Monoclinic ZrWTe4 from first principles

This crystal was derived from ZrPtTe4 (P2/m; itself made from PtSe2 by substitution) by replacing Pt by W.

VASP relaxed the cell in PBEsol, with PBE PAW potentials (Zr_sv, Te, W_sv), a 450 eV cutoff, Gaussian smearing of 0.1 eV. A copy was also relaxed with the machine-learned potential PET-OMat-S.

Computing times, on virtual CPUs of a shared server
Method | k-points | One run
PBEsol (VASP) | 6×9×6 | 3.6 min on 1 CPU
revTPSS (VASP) | 6×9×6 | 4.5 min on 2 CPUs
PET-OMat-S | n/a | under 1 s on 1 CPU
One run is the wall time to compute the 6-atom cell from scratch, at fixed geometry with those k-points, plus any analysis of its bands, orbitals and charges, which differs between methods.

A machine-learned potential finds that this structure, once disturbed, distorts and gains at least 37 meV per atom. The density of states is a broadened average over interpolated bands, and can be 20% or more from the value at the Fermi level itself.

Property | Method and value
Formation energy (eV/atom) | PBEsol gives −0.357, PET-OMat-S gives −0.363
Volume per atom (Å³) | PBEsol gives 25.93, PET-OMat-S gives 29.12
Bulk modulus (GPa) | PET-OMat-S gives 15
Density of states at E_F (states/eV per atom) | PBEsol gives 0.64

It has no band gap in PBEsol, and the states at the Fermi level are mainly W d and Te p.

At 0 K, PET-OMat-S finds it unstable, with imaginary vibration in a supercell of 24 atoms (down to 87i cm⁻¹).

The crystal is monoclinic (P2/m). Its primitive cell in POSCAR format:
ZrWTe4
1.0
6.6699 0 0.0002
0 3.6686 0
0.0395 0 6.3582
Zr Te W
1 4 1
Direct
0 0.5 0.5
0.2685 0.5 0.8427
0.7197 0 0.6784
0.2803 0 0.3216
0.7315 0.5 0.1573
0 0 0